Crystal record: K2ZrTiO6 (P2/m)

This crystal was built from KHfO3 (C2/m) by replacing Hf by Zr, then making a 2 + 2 superlattice of Zr and Ti (100) planes (on the ordered crystal's own axes).

How was it computed?
The geometry is from HSE06 (our DFT code, 420 eV cutoff) under symmetry constraints. Single-point runs followed with LDA+U (VASP; U = 3 eV on Ti d). Values from r2SCAN (our DFT code) and the machine-learned potential MACE-MPA-0 follow a separate relaxation.

Computing times, on virtual CPUs of a shared AMD EPYC server
Method | k-points | One run
HSE06 (our DFT code) | 5×3×2 | 62 s on 2 CPUs
r2SCAN (our DFT code) | 5×3×2 | 46 s on 1 CPU
LDA+U (VASP) | 5×3×2 | not given
LAK (VASP) | 5×3×2 | not given
rMS-RPBEl (VASP) | 5×3×2 | not given
B3PW91 (VASP) | 3×2×1 | not given
MACE-MPA-0 | n/a | under 1 s on 1 CPU
One run is the wall time to compute the 20-atom cell from scratch, at fixed geometry with those k-points, plus any analysis of its bands, orbitals and charges, which differs between methods.

A machine-learned potential finds that this structure, once disturbed, distorts and gains at least 7 meV per atom.

Where are the atoms?
The crystal is monoclinic, P2/m (No. 10), with a = 7.022 Å, b = 4.074 Å, c = 9.524 Å, β = 101.3°. Its sites are O 2m (0.226, 0, 0.181), 2n (0.292, 1/2, 0.357), 2m (0.586, 0, 0.402), 2n (0.098, 1/2, 0.901), 2m (0.040, 0, 0.436), 2n (0.465, 1/2, 0.065); K 2m (0.684, 0, 0.137), 2n (0.185, 1/2, 0.626); Ti 2m (0.323, 0, 0.392); Zr 2n (0.188, 1/2, 0.127). Zr has 6 O at 1.97 to 2.17 Å; Ti has 6 O at 1.83 to 2.11 Å.

What is known of its stability?
At 0 K, PBEsol in our DFT code finds it unstable, with imaginary vibration at the zone centre (down to 182i cm⁻¹).

What does the calculation predict?
Method | Band gap (eV) | Formation energy (eV/atom) | Volume per atom (Å³) | Harmonic-mean electron mass (m_e)
HSE06 | 3.15 | −2.458 | 13.36 | 1.641
r2SCAN | 1.97 | −2.612 | 13.39 | 1.689
LDA+U | 1.91 | n/a | n/a | n/a
MACE-MPA-0 | n/a | −2.490 | 14.03 | n/a

In HSE06 the gap is indirect.